Computed properties of Ca3NbVO8 (Cm)

Ca3NbVO8 was derived from Ca3V2O8 (C2/m) by replacing 50% of the V by Nb in an ordered pattern.

Method
Structure relaxed by HSE06 in our DFT code. Relaxed separately: r2SCAN (our DFT code) and the machine-learned potential PET-OMat-S.

Computing times, on virtual CPUs of a shared AMD EPYC server
Method | k-points | One run
HSE06 (our DFT code) | 4×4×3 | 69 s on 2 CPUs
r2SCAN (our DFT code) | 6×6×5 | 1.9 min on 1 CPU
r2SCAN+D3(BJ) (our DFT code) | 6×6×5 | 83 s on 1 CPU
r2SCAN0 (our DFT code) | 3×3×3 | 2.3 min on 1 CPU
HSE06+BSE (VASP) | 5×5×4 | not given
PET-OMat-S | n/a | under 1 s on 1 CPU
One run is the wall time to compute the 13-atom cell from scratch, at fixed geometry with those k-points, plus any analysis of its bands, orbitals and charges, which differs between methods. Semilocal runs correct the energies, forces and stresses of HSE06 (our DFT code) and r2SCAN0 (our DFT code) for a coarse k-mesh, and a single run's time leaves them out. The time of a method with +BSE in its name includes its semilocal bands and screening, but not the run whose gap it borrows.

A machine-learned potential finds that this structure, once disturbed, distorts and gains at least 14 meV per atom.

Properties
Band gap (eV): HSE06 gives 5.30, r2SCAN gives 3.95
Formation energy (eV/atom): HSE06 gives −2.926, r2SCAN gives −3.088
Volume per atom (Å³): HSE06 gives 14.02, r2SCAN gives 13.88, PET-OMat-S gives 14.59
Harmonic-mean hole mass (m_e): r2SCAN gives 2.54

In HSE06 the gap is indirect. Excitons were added by the Bethe-Salpeter equation (HSE06+BSE, in VASP), on PBEsol bands moved rigidly to the gap of HSE06. In tests, such excitons' binding energies lay up to 35% above those of published calculations. The ions are held still. In a polar crystal their screening weakens the real binding, at times severalfold if it is well under 1 eV. The equation's k-mesh and limited bands can put its refractive index 5% off, or 10% near the absorption edge. HSE06's gap is often 1 to 3 eV too narrow in a wide-gap crystal, and about 1 eV in a thin film, which puts the excitons too low by as much, and an index up to 15% too high. In HSE06+BSE, the lowest direct exciton's binding energy is 2.04 eV, the lowest bright exciton's energy is 3.79 eV and the mean refractive index at 589 nm is 1.99. The binding energy counts from the smallest direct gap, and that exciton is dark or weak.

Stability
At 0 K, HSE06 finds it unstable, with imaginary vibration at the zone centre (down to 75i cm⁻¹).

Structure
The crystal is monoclinic (Cm). Its primitive cell in POSCAR format:
Ca3NbVO8
1.0
5.1836 -2.8562 0.3149
5.1836 2.8562 0.3149
-3.0278 0 5.9692
O Ca Nb V
8 3 1 1
Direct
0.2427 0.2427 0.2992
0.7409 0.7409 0.6941
0.3193 0.3193 0.9068
0.6926 0.6926 0.073
0.7583 0.2159 0.2897
0.2656 0.7715 0.7223
0.7715 0.2656 0.7223
0.2159 0.7583 0.2897
0.9974 0.9974 0.0014
0.1589 0.1589 0.5705
0.8368 0.8368 0.4315
0.3849 0.3849 0.1976
0.6153 0.6153 0.8019

Ca has 6 O at 2.20 to 2.64 Å; Nb has 4 O at 1.79 to 1.86 Å; V has 4 O at 1.67 to 1.72 Å.